Crystal record: Sr3Ni2O5F2 (I4/mmm)

The starting structure is that of Ba3In2O5F2 (I4/mmm), with In replaced by Ni, and Ba replaced by Sr.

VASP relaxed the atoms and the lattice in PBE+U, with PBE PAW potentials (O, F, Ni_pv, Sr_sv), a 520 eV cutoff, Gaussian smearing of 0.05 eV, U = 6.2 eV on Ni d and 6×6×6 k-points along the computed cell's own vectors. r2SCAN was run once at that geometry, with no U, from the same starting spins. The spins are collinear and spin–orbit coupling is left out, so no moment has an orbital part. An atom's moment is the part within a sphere round it, so the atoms' moments needn't add up to the cell's. In a test, such moments on V to Ni lay typically 0.2 to 0.4 μB from measured ordered moments. In a test, a search of spin orders like the one below ended with antiparallel spins for three in four known antiferromagnets, and with parallel ones for seven in eight ferromagnets.

Computing times, on virtual CPUs of a shared Intel Xeon server
Method | k-points | Work | Runs | Total CPU time
PBE+U (VASP) | 6×6×6 | 1 cell of 12 atoms, relaxed | 16 | 16 h
r2SCAN (VASP) | 6×6×6 | 1 cell of 12 atoms, fixed geometry | 1 | 50 min
A total includes any relaxation, mostly from another method's geometry, and further runs for band edges, spin states, other properties or references, whose cells and meshes can differ.

In a metal, r2SCAN tends to overstate moments. The PBE+U formation energy is against the pure elements, each relaxed by the same method but with no U on Ni. It includes the fitted corrections of Wang et al. (2021) that the Materials Project uses: −0.687 eV for each O, −0.462 eV for each F and −2.541 eV for each Ni. In a test on known compounds, such values lay typically 0.05 eV per atom from measured enthalpies, and over 0.18 in one case of ten. It doesn't show whether the crystal is stable against other compounds.

Property | Method and value
Net spin moment of the 12-atom cell | PBE+U gives 2.00 μB, r2SCAN gives 2.00 μB
Formation energy | PBE+U gives −2.500 eV/atom
Volume | PBE+U gives 13.46 Å³ per atom

In PBE+U the state given has parallel spins, and no gap or one of under 0.1 eV. Its spins started with sizes of 3 μB on Ni. The crystal was first relaxed from a start with parallel spins, and two other patterns of signs were then tried at that geometry. The first state is the one given. The nearest other had antiparallel spins that cancel, and lay within 1 meV per atom of Ni of it, above or below. So small a difference leaves the true order open. The relaxation kept the symmetry of the atoms and their starting spins. Any distortions of under 0.02 Å were then averaged out.

The crystal is tetragonal, I4/mmm (No. 139), with a = 3.839 Å, c = 21.909 Å. These and the sites are of the conventional cell, and the computed one has 12 atoms.

Element | Site | Position | Spin moment in PBE+U (μB) | Spin moment in r2SCAN (μB)
O | 8g | 0, 1/2, 0.1004 | −0.19 | −0.06
O | 2a | 0, 0, 0 | −0.12 | −0.02
F | 4e | 0, 0, 0.2094 | 0.01 | 0.01
Ni | 4e | 0, 0, 0.0881 | 1.47 | 1.09
Sr | 2b | 0, 0, 1/2 | 0.00 | 0.00
Sr | 4e | 0, 0, 0.3250 | 0.00 | 0.00